Relaxed structures: LaPdCu4

In LaPdCu4, one Pd atom in 4 was replaced by In or Au. All runs used one cell of 24 atoms, in which the atoms and the lattice relaxed.

In substituting for Pd in LaPdCu4 (R3m), 1 in 4, relaxed in PBEsol (VASP):
{"group": "R3m", "cell": {"a": 10.023, "c": 13.168}, "sites": [["Cu", "3a", 0, 0, 0.2185], ["Cu", "9b", 0.0007, 0.5003, 0.2297], ["Cu", "9b", 0.0848, 0.1696, 0.798], ["Cu", "9b", 0.1695, 0.0848, 0.4662], ["Cu", "18c", 0.0849, 0.4169, 0.798], ["In", "3a", 0, 0, 0.6278], ["La", "3a", 0, 0, 0.9966], ["La", "9b", 0.018, 0.509, 0.0018], ["Pd", "9b", 0.0034, 0.5017, 0.6273]]}

Au substituting for Pd in LaPdCu4 (R3m), 1 in 4, relaxed in PBEsol (VASP):
{"group": "R3m", "cell": {"a": 9.983, "c": 13.099}, "sites": [["Au", "3a", 0, 0, 0.6277], ["Cu", "3a", 0, 0, 0.2256], ["Cu", "9b", 0.084, 0.1681, 0.7983], ["Cu", "9b", 0.1671, 0.0835, 0.4652], ["Cu", "9b", 0.1681, 0.3362, 0.5604], ["Cu", "18c", 0.0842, 0.4166, 0.7985], ["La", "3a", 0, 0, 0.9992], ["La", "9b", 0.0061, 0.5031, 0.0001], ["Pd", "9b", 0.0013, 0.5007, 0.6282]]}
